Relaxed structures: Cs2AgSbCl6

In Cs2AgSbCl6, a fraction x of the Cs atoms was replaced by K. Every composition used one cell of 10 atoms with 2 of these sites, and the atoms and the lattice relaxed.

Cs2AgSbCl6 (Fm-3m), relaxed in r2SCAN (our DFT code):
{"group": "Fm-3m", "cell": {"a": 10.711}, "sites": [["Ag", "4b", 0, 0, 0.5], ["Cl", "24e", 0, 0, 0.2478], ["Cs", "8c", 0.25, 0.25, 0.25], ["Sb", "4a", 0, 0, 0]]}

Cs2AgSbCl6 (Fm-3m), relaxed in PBEsol+D3 (SIESTA):
{"group": "Fm-3m", "cell": {"a": 10.482}, "sites": [["Ag", "4b", 0, 0, 0.5], ["Cl", "24e", 0, 0, 0.2511], ["Cs", "8c", 0.25, 0.25, 0.25], ["Sb", "4a", 0, 0, 0]]}

CsKAgSbCl6 (F-43m), unstable to distortion according to a learned potential, relaxed in PBEsol (our DFT code):
{"group": "F-43m", "cell": {"a": 10.529}, "sites": [["Ag", "4b", 0, 0, 0.5], ["Cl", "24f", 0, 0, 0.2502], ["Cs", "4d", 0.25, 0.25, 0.75], ["K", "4c", 0.25, 0.25, 0.25], ["Sb", "4a", 0, 0, 0]]}

CsKAgSbCl6 (F-43m), unstable to distortion according to a learned potential, relaxed in r2SCAN (our DFT code):
{"group": "F-43m", "cell": {"a": 10.653}, "sites": [["Ag", "4b", 0, 0, 0.5], ["Cl", "24f", 0, 0, 0.2484], ["Cs", "4d", 0.25, 0.25, 0.75], ["K", "4c", 0.25, 0.25, 0.25], ["Sb", "4a", 0, 0, 0]]}

CsKAgSbCl6 (F-43m), unstable to distortion according to a learned potential, relaxed in PBEsol+D3 (SIESTA):
{"group": "F-43m", "cell": {"a": 10.416}, "sites": [["Ag", "4b", 0, 0, 0.5], ["Cl", "24f", 0, 0, 0.2515], ["Cs", "4d", 0.25, 0.25, 0.75], ["K", "4c", 0.25, 0.25, 0.25], ["Sb", "4a", 0, 0, 0]]}

K2AgSbCl6 (Fm-3m), unstable to distortion according to a learned potential, relaxed in PBEsol (our DFT code):
{"group": "Fm-3m", "cell": {"a": 10.482}, "sites": [["Ag", "4b", 0, 0, 0.5], ["Cl", "24e", 0, 0, 0.2505], ["K", "8c", 0.25, 0.25, 0.25], ["Sb", "4a", 0, 0, 0]]}

K2AgSbCl6 (Fm-3m), unstable to distortion according to a learned potential, relaxed in PBEsol+D3 (SIESTA):
{"group": "Fm-3m", "cell": {"a": 10.351}, "sites": [["Ag", "4b", 0, 0, 0.5], ["Cl", "24e", 0, 0, 0.252], ["K", "8c", 0.25, 0.25, 0.25], ["Sb", "4a", 0, 0, 0]]}
